Relaxed structures: PdPtGe

In PdPtGe, every Pd atom was replaced by Ni or Ir. Each began in the structure of PdPtGe, and the atoms and the lattice relaxed within its symmetry.

PdPtGe (F-43m), relaxed in PBEsol (VASP):
{"group": "F-43m", "cell": {"a": 5.796}, "sites": [["Ge", "4c", 0.25, 0.25, 0.25], ["Pd", "4a", 0, 0, 0], ["Pt", "4b", 0, 0, 0.5]]}

PdPtGe (F-43m), relaxed in LDA (GPAW):
{"group": "F-43m", "cell": {"a": 5.751}, "sites": [["Ge", "4c", 0.25, 0.25, 0.25], ["Pd", "4a", 0, 0, 0], ["Pt", "4b", 0, 0, 0.5]]}

PdPtGe (F-43m), relaxed in SCAN (VASP):
{"group": "F-43m", "cell": {"a": 5.776}, "sites": [["Ge", "4c", 0.25, 0.25, 0.25], ["Pd", "4a", 0, 0, 0], ["Pt", "4b", 0, 0, 0.5]]}

PdPtGe (F-43m), relaxed in MS1 (VASP):
{"group": "F-43m", "cell": {"a": 5.782}, "sites": [["Ge", "4c", 0.25, 0.25, 0.25], ["Pd", "4a", 0, 0, 0], ["Pt", "4b", 0, 0, 0.5]]}

NiPtGe (F-43m), unstable to distortion according to a learned potential, relaxed in PBEsol (VASP):
{"group": "F-43m", "cell": {"a": 5.625}, "sites": [["Ge", "4c", 0.25, 0.25, 0.25], ["Ni", "4a", 0, 0, 0], ["Pt", "4b", 0, 0, 0.5]]}

NiPtGe (F-43m), unstable to distortion according to a learned potential, relaxed in LDA (GPAW):
{"group": "F-43m", "cell": {"a": 5.577}, "sites": [["Ge", "4c", 0.25, 0.25, 0.25], ["Ni", "4a", 0, 0, 0], ["Pt", "4b", 0, 0, 0.5]]}

NiPtGe (F-43m), unstable to distortion according to a learned potential, relaxed in SCAN (VASP):
{"group": "F-43m", "cell": {"a": 5.594}, "sites": [["Ge", "4c", 0.25, 0.25, 0.25], ["Ni", "4a", 0, 0, 0], ["Pt", "4b", 0, 0, 0.5]]}

NiPtGe (F-43m), unstable to distortion according to a learned potential, relaxed in MS1 (VASP):
{"group": "F-43m", "cell": {"a": 5.605}, "sites": [["Ge", "4c", 0.25, 0.25, 0.25], ["Ni", "4a", 0, 0, 0], ["Pt", "4b", 0, 0, 0.5]]}

IrPtGe (F-43m), relaxed in LDA (GPAW):
{"group": "F-43m", "cell": {"a": 5.711}, "sites": [["Ge", "4c", 0.25, 0.25, 0.25], ["Ir", "4a", 0, 0, 0], ["Pt", "4b", 0, 0, 0.5]]}

IrPtGe (F-43m), relaxed in SCAN (VASP):
{"group": "F-43m", "cell": {"a": 5.706}, "sites": [["Ge", "4c", 0.25, 0.25, 0.25], ["Ir", "4a", 0, 0, 0], ["Pt", "4b", 0, 0, 0.5]]}

IrPtGe (F-43m), relaxed in MS1 (VASP):
{"group": "F-43m", "cell": {"a": 5.724}, "sites": [["Ge", "4c", 0.25, 0.25, 0.25], ["Ir", "4a", 0, 0, 0], ["Pt", "4b", 0, 0, 0.5]]}

NiPtGe (F-43m), held on the lattice of PdPtGe, spin-polarized, relaxed in r2SCAN (VASP):
{"group": "F-43m", "cell": {"a": 5.828}, "sites": [["Ge", "4c", 0.25, 0.25, 0.25], ["Ni", "4a", 0, 0, 0], ["Pt", "4b", 0, 0, 0.5]]}

NiPtGe (F-43m), held on the lattice of PdPtGe, spin-polarized, relaxed in PBEsol (VASP):
{"group": "F-43m", "cell": {"a": 5.796}, "sites": [["Ge", "4c", 0.25, 0.25, 0.25], ["Ni", "4a", 0, 0, 0], ["Pt", "4b", 0, 0, 0.5]]}

NiPtGe (F-43m), held on the lattice of PdPtGe, spin-polarized, relaxed in LDA (GPAW):
{"group": "F-43m", "cell": {"a": 5.751}, "sites": [["Ge", "4c", 0.25, 0.25, 0.25], ["Ni", "4a", 0, 0, 0], ["Pt", "4b", 0, 0, 0.5]]}

NiPtGe (F-43m), held on the lattice of PdPtGe, spin-polarized, relaxed in SCAN (VASP):
{"group": "F-43m", "cell": {"a": 5.776}, "sites": [["Ge", "4c", 0.25, 0.25, 0.25], ["Ni", "4a", 0, 0, 0], ["Pt", "4b", 0, 0, 0.5]]}

NiPtGe (F-43m), held on the lattice of PdPtGe, spin-polarized, relaxed in MS1 (VASP):
{"group": "F-43m", "cell": {"a": 5.782}, "sites": [["Ge", "4c", 0.25, 0.25, 0.25], ["Ni", "4a", 0, 0, 0], ["Pt", "4b", 0, 0, 0.5]]}
